Relaxed structures: TiS2

In a sheet of TiS2, a fraction x of the S atoms was replaced by Se. Every composition used one cell of 6 atoms with 4 of these sites, and the atoms and the in-plane lattice relaxed.

A sheet of TiS2, relaxed in PBE (VASP):
6
Lattice="0 5.7867 0 -3.3413 0 0 0 0 16.0026" pbc="T T F"
S -1.671 0.965 6.493
S 0 3.858 6.493
Ti 0 1.929 8.001
Ti -1.671 4.822 8.001
S -1.671 0.965 9.51
S 0 3.858 9.51

A sheet of Ti2SeS3, relaxed in PBE (VASP):
6
Lattice="0 5.8503 0 -3.3798 0 0 0 0 16.061" pbc="T T F"
S -1.69 0.941 6.53
S 0 3.908 6.509
Ti 0 1.968 7.904
Ti -1.69 4.855 8.062
S 0 3.898 9.517
Se -1.69 1.007 9.661

A sheet of TiSeS, relaxed in PBE (VASP):
6
Lattice="0 5.9096 0 -3.4155 0 0 0 0 16.1043" pbc="T T F"
Se 0 3.958 6.382
S -1.708 0.968 6.597
Ti 0 1.968 7.981
Ti -1.708 4.923 8.123
S 0 3.923 9.507
Se -1.708 1.003 9.723

A sheet of Ti2Se3S, relaxed in PBE (VASP):
6
Lattice="0 5.9786 0 -3.4559 0 0 0 0 16.1476" pbc="T T F"
Se -1.728 1.008 6.422
S 0 3.982 6.592
Ti -1.728 4.961 7.981
Ti 0 2.012 8.068
Se -1.728 0.981 9.67
Se 0 3.995 9.709

A sheet of TiSe2, relaxed in PBE (VASP):
6
Lattice="0 6.0474 0 -3.4939 0 0 0 0 16.1908" pbc="T T F"
Se -1.747 1.008 6.475
Se 0 4.032 6.475
Ti 0 2.015 8.095
Ti -1.747 5.039 8.095
Se -1.747 1.008 9.716
Se 0 4.032 9.716
